Relaxed structures: MoB2

Biaxial strain was applied to MoB2 in the (0001) plane. Positive strain is tensile. The atoms and the rest of the lattice relaxed, so that the only stress is the imposed one.

MoB2 (P6/mmm), -1% biaxial strain in the (0001) plane, relaxed in PBEsol (GPAW):
{"group": "P6/mmm", "cell": {"a": 2.986, "c": 3.319}, "sites": [["B", "2d", "1/3", "2/3", 0.5], ["Mo", "1a", 0, 0, 0]]}

MoB2 (P6/mmm), -2% biaxial strain in the (0001) plane, relaxed in PBEsol (GPAW):
{"group": "P6/mmm", "cell": {"a": 2.956, "c": 3.351}, "sites": [["B", "2d", "1/3", "2/3", 0.5], ["Mo", "1a", 0, 0, 0]]}

MoB2 (P6/mmm), -3% biaxial strain in the (0001) plane, relaxed in PBEsol (GPAW):
{"group": "P6/mmm", "cell": {"a": 2.926, "c": 3.38}, "sites": [["B", "2d", "1/3", "2/3", 0.5], ["Mo", "1a", 0, 0, 0]]}

MoB2 (P6/mmm), -3% biaxial strain in the (0001) plane, other dimensions held, relaxed in PBEsol (GPAW):
{"group": "P6/mmm", "cell": {"a": 2.926, "c": 3.283}, "sites": [["B", "2d", "1/3", "2/3", 0.5], ["Mo", "1a", 0, 0, 0]]}
